Relaxed structures: SnTe

A uniaxial stress strained SnTe along [001]. Positive strain is tensile. The atoms and the rest of the lattice relaxed, so that the only stress is the imposed one.

SnTe (Fm-3m), relaxed in OFR2 (VASP):
{"group": "Fm-3m", "cell": {"a": 6.3}, "sites": [["Sn", "4a", 0, 0, 0], ["Te", "4b", 0, 0, 0.5]]}

SnTe (Fm-3m), relaxed in HSE12 (VASP):
{"group": "Fm-3m", "cell": {"a": 6.343}, "sites": [["Sn", "4a", 0, 0, 0], ["Te", "4b", 0, 0, 0.5]]}

SnTe (Fm-3m), relaxed in AM05 (SIESTA):
{"group": "Fm-3m", "cell": {"a": 6.331}, "sites": [["Sn", "4a", 0, 0, 0], ["Te", "4b", 0, 0, 0.5]]}

SnTe (Fm-3m), -0.8% uniaxial strain along [001], relaxed in r2SCAN (VASP):
{"group": "I4/mmm", "cell": {"a": 4.509, "c": 6.324}, "sites": [["Sn", "2a", 0, 0, 0], ["Te", "2b", 0, 0, 0.5]]}

SnTe (Fm-3m), -0.8% uniaxial strain along [001], relaxed in PBEsol (VASP):
{"group": "I4/mmm", "cell": {"a": 4.449, "c": 6.24}, "sites": [["Sn", "2a", 0, 0, 0], ["Te", "2b", 0, 0, 0.5]]}

SnTe (Fm-3m), -0.8% uniaxial strain along [001], relaxed in rVV10 (Quantum ESPRESSO):
{"group": "I4/mmm", "cell": {"a": 4.567, "c": 6.406}, "sites": [["Sn", "2a", 0, 0, 0], ["Te", "2b", 0, 0, 0.5]]}

SnTe (Fm-3m), -0.8% uniaxial strain along [001], relaxed in OFR2 (VASP):
{"group": "I4/mmm", "cell": {"a": 4.455, "c": 6.25}, "sites": [["Sn", "2a", 0, 0, 0], ["Te", "2b", 0, 0, 0.5]]}

SnTe (Fm-3m), -0.8% uniaxial strain along [001], relaxed in HSE12 (VASP):
{"group": "I4/mmm", "cell": {"a": 4.486, "c": 6.292}, "sites": [["Sn", "2a", 0, 0, 0], ["Te", "2b", 0, 0, 0.5]]}

SnTe (Fm-3m), -0.8% uniaxial strain along [001], relaxed in HSE06 (VASP):
{"group": "I4/mmm", "cell": {"a": 4.495, "c": 6.304}, "sites": [["Sn", "2a", 0, 0, 0], ["Te", "2b", 0, 0, 0.5]]}

SnTe (Fm-3m), -0.8% uniaxial strain along [001], relaxed in AM05 (SIESTA):
{"group": "I4/mmm", "cell": {"a": 4.478, "c": 6.281}, "sites": [["Sn", "2a", 0, 0, 0], ["Te", "2b", 0, 0, 0.5]]}

SnTe (Fm-3m), -1.6% uniaxial strain along [001], relaxed in r2SCAN (VASP):
{"group": "I4/mmm", "cell": {"a": 4.51, "c": 6.273}, "sites": [["Sn", "2a", 0, 0, 0], ["Te", "2b", 0, 0, 0.5]]}

SnTe (Fm-3m), -1.6% uniaxial strain along [001], relaxed in PBEsol (VASP):
{"group": "I4/mmm", "cell": {"a": 4.45, "c": 6.19}, "sites": [["Sn", "2a", 0, 0, 0], ["Te", "2b", 0, 0, 0.5]]}

SnTe (Fm-3m), -1.6% uniaxial strain along [001], relaxed in rVV10 (Quantum ESPRESSO):
{"group": "I4/mmm", "cell": {"a": 4.568, "c": 6.354}, "sites": [["Sn", "2a", 0, 0, 0], ["Te", "2b", 0, 0, 0.5]]}

SnTe (Fm-3m), -1.6% uniaxial strain along [001], relaxed in OFR2 (VASP):
{"group": "I4/mmm", "cell": {"a": 4.456, "c": 6.199}, "sites": [["Sn", "2a", 0, 0, 0], ["Te", "2b", 0, 0, 0.5]]}

SnTe (Fm-3m), -1.6% uniaxial strain along [001], relaxed in HSE12 (VASP):
{"group": "I4/mmm", "cell": {"a": 4.491, "c": 6.242}, "sites": [["Sn", "2a", 0, 0, 0], ["Te", "2b", 0, 0, 0.5]]}

SnTe (Fm-3m), -1.6% uniaxial strain along [001], relaxed in HSE06 (VASP):
{"group": "I4/mmm", "cell": {"a": 4.497, "c": 6.253}, "sites": [["Sn", "2a", 0, 0, 0], ["Te", "2b", 0, 0, 0.5]]}

SnTe (Fm-3m), -1.6% uniaxial strain along [001], relaxed in AM05 (SIESTA):
{"group": "I4/mmm", "cell": {"a": 4.479, "c": 6.23}, "sites": [["Sn", "2a", 0, 0, 0], ["Te", "2b", 0, 0, 0.5]]}

SnTe (Fm-3m), -2.4% uniaxial strain along [001], relaxed in r2SCAN (VASP):
{"group": "I4/mmm", "cell": {"a": 4.51, "c": 6.222}, "sites": [["Sn", "2a", 0, 0, 0], ["Te", "2b", 0, 0, 0.5]]}

SnTe (Fm-3m), -2.4% uniaxial strain along [001], relaxed in PBEsol (VASP):
{"group": "I4/mmm", "cell": {"a": 4.451, "c": 6.139}, "sites": [["Sn", "2a", 0, 0, 0], ["Te", "2b", 0, 0, 0.5]]}

SnTe (Fm-3m), -2.4% uniaxial strain along [001], relaxed in rVV10 (Quantum ESPRESSO):
{"group": "I4/mmm", "cell": {"a": 4.568, "c": 6.302}, "sites": [["Sn", "2a", 0, 0, 0], ["Te", "2b", 0, 0, 0.5]]}

SnTe (Fm-3m), -2.4% uniaxial strain along [001], relaxed in OFR2 (VASP):
{"group": "I4/mmm", "cell": {"a": 4.457, "c": 6.149}, "sites": [["Sn", "2a", 0, 0, 0], ["Te", "2b", 0, 0, 0.5]]}

SnTe (Fm-3m), -2.4% uniaxial strain along [001], relaxed in HSE12 (VASP):
{"group": "I4/mmm", "cell": {"a": 4.502, "c": 6.191}, "sites": [["Sn", "2a", 0, 0, 0], ["Te", "2b", 0, 0, 0.5]]}

SnTe (Fm-3m), -2.4% uniaxial strain along [001], relaxed in HSE06 (VASP):
{"group": "I4/mmm", "cell": {"a": 4.508, "c": 6.202}, "sites": [["Sn", "2a", 0, 0, 0], ["Te", "2b", 0, 0, 0.5]]}

SnTe (Fm-3m), -2.4% uniaxial strain along [001], relaxed in AM05 (SIESTA):
{"group": "I4/mmm", "cell": {"a": 4.479, "c": 6.179}, "sites": [["Sn", "2a", 0, 0, 0], ["Te", "2b", 0, 0, 0.5]]}

SnTe (Fm-3m), -2.4% uniaxial strain along [001], other dimensions held, relaxed in r2SCAN (VASP):
{"group": "I4/mmm", "cell": {"a": 4.508, "c": 6.222}, "sites": [["Sn", "2a", 0, 0, 0], ["Te", "2b", 0, 0, 0.5]]}

SnTe (Fm-3m), -2.4% uniaxial strain along [001], other dimensions held, relaxed in PBEsol (VASP):
{"group": "I4/mmm", "cell": {"a": 4.448, "c": 6.139}, "sites": [["Sn", "2a", 0, 0, 0], ["Te", "2b", 0, 0, 0.5]]}

SnTe (Fm-3m), -2.4% uniaxial strain along [001], other dimensions held, relaxed in rVV10 (Quantum ESPRESSO):
{"group": "I4/mmm", "cell": {"a": 4.566, "c": 6.302}, "sites": [["Sn", "2a", 0, 0, 0], ["Te", "2b", 0, 0, 0.5]]}

SnTe (Fm-3m), -2.4% uniaxial strain along [001], other dimensions held, relaxed in OFR2 (VASP):
{"group": "I4/mmm", "cell": {"a": 4.455, "c": 6.149}, "sites": [["Sn", "2a", 0, 0, 0], ["Te", "2b", 0, 0, 0.5]]}

SnTe (Fm-3m), -2.4% uniaxial strain along [001], other dimensions held, relaxed in HSE12 (VASP):
{"group": "I4/mmm", "cell": {"a": 4.485, "c": 6.191}, "sites": [["Sn", "2a", 0, 0, 0], ["Te", "2b", 0, 0, 0.5]]}

SnTe (Fm-3m), -2.4% uniaxial strain along [001], other dimensions held, relaxed in HSE06 (VASP):
{"group": "I4/mmm", "cell": {"a": 4.493, "c": 6.202}, "sites": [["Sn", "2a", 0, 0, 0], ["Te", "2b", 0, 0, 0.5]]}

SnTe (Fm-3m), -2.4% uniaxial strain along [001], other dimensions held, relaxed in AM05 (SIESTA):
{"group": "I4/mmm", "cell": {"a": 4.477, "c": 6.179}, "sites": [["Sn", "2a", 0, 0, 0], ["Te", "2b", 0, 0, 0.5]]}
